Relaxed structures: Ta3Ti2C5

One point defect at a time was put into Ta3Ti2C5: C vacancy (site 3 of 3); Ta vacancy (site 1 of 2). The perfect cell has 30 atoms. Its lattice was held, and the atoms relaxed.

A neutral C vacancy (site 3 of 3) in Ta3Ti2C5 (C2/m), 30-atom cell, relaxed in PBEsol (GPAW):
{"group": "C2/m", "cell": {"a": 10.292, "b": 9.323, "c": 7.607, "beta": 119.52}, "sites": [["C", "4h", 0, 0.3319, 0.5], ["C", "4i", 0.104, 0.5, 0.9021], ["C", "4i", 0.2005, 0, 0.2988], ["C", "8j", 0.1026, 0.1652, 0.8995], ["C", "8j", 0.2021, 0.3328, 0.3004], ["Ta", "2a", 0, 0, 0], ["Ta", "4g", 0, 0.3314, 0], ["Ta", "4i", 0.0989, 0.5, 0.4002], ["Ta", "8j", 0.1023, 0.173, 0.3956], ["Ti", "4i", 0.2094, 0, 0.8136], ["Ti", "8j", 0.2014, 0.3318, 0.8029]]}

A neutral Ta vacancy (site 1 of 2) in Ta3Ti2C5 (C2/m), 30-atom cell, relaxed in PBEsol (GPAW):
{"group": "C2/m", "cell": {"a": 10.292, "b": 9.323, "c": 7.607, "beta": 119.52}, "sites": [["C", "2c", 0, 0, 0.5], ["C", "4h", 0, 0.3337, 0.5], ["C", "4i", 0.1047, 0.5, 0.9021], ["C", "4i", 0.205, 0, 0.3081], ["C", "8j", 0.1041, 0.1708, 0.8971], ["C", "8j", 0.2001, 0.3325, 0.2973], ["Ta", "4g", 0, 0.3266, 0], ["Ta", "4i", 0.0949, 0.5, 0.3951], ["Ta", "8j", 0.0966, 0.1649, 0.3948], ["Ti", "4i", 0.1989, 0, 0.8045], ["Ti", "8j", 0.209, 0.3374, 0.8069]]}
